Relaxed structures: BaO2

Films of BaO2 with (001) faces were cut to different thicknesses. Each has the bulk's composition, and bare surfaces. The in-plane lattice was held at the bulk's, and all atoms relaxed.

BaO2 (I4/mmm), relaxed in PBEsol (GPAW):
{"group": "I4/mmm", "cell": {"a": 3.793, "c": 6.795}, "sites": [["Ba", "2a", 0, 0, 0], ["O", "4e", 0, 0, 0.3916]]}

The (001) surface of BaO2 (I4/mmm), 6.8 Å film, relaxed in r2SCAN (VASP):
6
Lattice="3.81 0 0 0 3.81 0 0 0 17.8539" pbc="T T F"
O 0 0 6.467
Ba 1.905 1.905 7.245
O 0 0 7.969
O 1.905 1.905 9.885
Ba 0 0 10.609
O 1.905 1.905 11.386

The (001) surface of BaO2 (I4/mmm), 6.8 Å film, relaxed in PBEsol (GPAW):
6
Lattice="3.7932 0 0 0 3.7932 0 0 0 17.8539" pbc="T T F"
O 0 0 6.492
Ba 1.897 1.897 7.264
O 0 0 7.975
O 1.897 1.897 9.879
Ba 0 0 10.59
O 1.897 1.897 11.362

The (001) surface of BaO2 (I4/mmm), 10.1 Å film, relaxed in r2SCAN (VASP):
9
Lattice="3.81 0 0 0 3.81 0 0 0 21.2297" pbc="T T F"
O 0 0 6.436
Ba 1.905 1.905 7.212
O 0 0 7.939
O 1.905 1.905 9.87
Ba 0 0 10.615
O 1.905 1.905 11.36
O 0 0 13.291
Ba 1.905 1.905 14.018
O 0 0 14.794

The (001) surface of BaO2 (I4/mmm), 10.1 Å film, relaxed in PBEsol (GPAW):
9
Lattice="3.7932 0 0 0 3.7932 0 0 0 21.2297" pbc="T T F"
O 0 0 6.478
Ba 1.897 1.897 7.248
O 0 0 7.962
O 1.897 1.897 9.879
Ba 0 0 10.615
O 1.897 1.897 11.35
O 0 0 13.268
Ba 1.897 1.897 13.982
O 0 0 14.751

The (001) surface of BaO2 (I4/mmm), 13.5 Å film, relaxed in r2SCAN (VASP):
12
Lattice="3.81 0 0 0 3.81 0 0 0 24.6056" pbc="T T F"
O 0 0 6.405
Ba 1.905 1.905 7.181
O 0 0 7.908
O 1.905 1.905 9.837
Ba 0 0 10.582
O 1.905 1.905 11.328
O 0 0 13.277
Ba 1.905 1.905 14.024
O 0 0 14.769
O 1.905 1.905 16.698
Ba 0 0 17.425
O 1.905 1.905 18.2

The (001) surface of BaO2 (I4/mmm), 13.5 Å film, relaxed in PBEsol (GPAW):
12
Lattice="3.7932 0 0 0 3.7932 0 0 0 24.6056" pbc="T T F"
O 0 0 6.466
Ba 1.897 1.897 7.236
O 0 0 7.95
O 1.897 1.897 9.866
Ba 0 0 10.599
O 1.897 1.897 11.338
O 0 0 13.267
Ba 1.897 1.897 14.006
O 0 0 14.74
O 1.897 1.897 16.656
Ba 0 0 17.37
O 1.897 1.897 18.139

The (001) surface of BaO2 (I4/mmm), 16.9 Å film, relaxed in r2SCAN (VASP):
15
Lattice="3.81 0 0 0 3.81 0 0 0 27.9814" pbc="T T F"
O 0 0 6.377
Ba 1.905 1.905 7.153
O 0 0 7.88
O 1.905 1.905 9.809
Ba 0 0 10.552
O 1.905 1.905 11.3
O 0 0 13.244
Ba 1.905 1.905 13.991
O 0 0 14.737
O 1.905 1.905 16.681
Ba 0 0 17.429
O 1.905 1.905 18.173
O 0 0 20.101
Ba 1.905 1.905 20.829
O 0 0 21.604

The (001) surface of BaO2 (I4/mmm), 16.9 Å film, relaxed in PBEsol (GPAW):
15
Lattice="3.7932 0 0 0 3.7932 0 0 0 27.9814" pbc="T T F"
O 0 0 6.455
Ba 1.897 1.897 7.225
O 0 0 7.939
O 1.897 1.897 9.854
Ba 0 0 10.588
O 1.897 1.897 11.326
O 0 0 13.254
Ba 1.897 1.897 13.991
O 0 0 14.727
O 1.897 1.897 16.655
Ba 0 0 17.394
O 1.897 1.897 18.127
O 0 0 20.043
Ba 1.897 1.897 20.757
O 0 0 21.526
